Relaxed structures: LaFe2P2

Films of LaFe2P2 with (101) faces were cut to different thicknesses. Each has the bulk's composition, and bare surfaces. Indices refer to the conventional cell of the ordered crystal (I4/mmm). The in-plane lattice was held at the bulk's, and all atoms relaxed.

The (101) surface of LaFe2P2 (I4/mmm), 3.6 Å film, relaxed in PBEsol (VASP) (doubtful):
5
Lattice="3.7854 0 0 -1.8927 5.6591 0 0 0 15.5091" pbc="T T F"
P 0 5.006 6.51
Fe 1.893 4.051 7.022
La 0 1.266 7.755
Fe 0 4.14 8.487
P 1.893 3.185 8.999

The (101) surface of LaFe2P2 (I4/mmm), 7.1 Å film, relaxed in PBEsol (VASP) (doubtful):
10
Lattice="3.7854 0 0 -1.8927 5.6591 0 0 0 19.0764" pbc="T T F"
P 0 4.609 6.516
Fe 1.893 3.733 7.035
La 0 1.201 7.585
Fe 0 4.34 8.701
P 1.893 3.325 9.133
P 1.893 0.474 9.944
Fe 1.893 5.118 10.376
La 0 2.597 11.492
Fe 1.893 0.065 12.042
P 1.893 4.849 12.561

The (101) surface of LaFe2P2 (I4/mmm), 10.7 Å film, relaxed in PBEsol (VASP) (doubtful):
15
Lattice="3.7854 0 0 -1.8927 5.6591 0 0 0 22.6438" pbc="T T F"
P 0 4.754 6.497
Fe 1.893 3.845 6.978
La 0 1.178 7.646
Fe 0 4.365 8.676
P 1.893 3.342 9.042
P 1.893 0.392 10.043
Fe 1.893 5.028 10.442
La 0 2.532 11.322
Fe 1.893 0.037 12.202
P 1.893 4.673 12.601
P 1.893 1.723 13.601
Fe 0 0.699 13.968
La 0 3.886 14.998
Fe 1.893 1.22 15.666
P 0 0.31 16.147
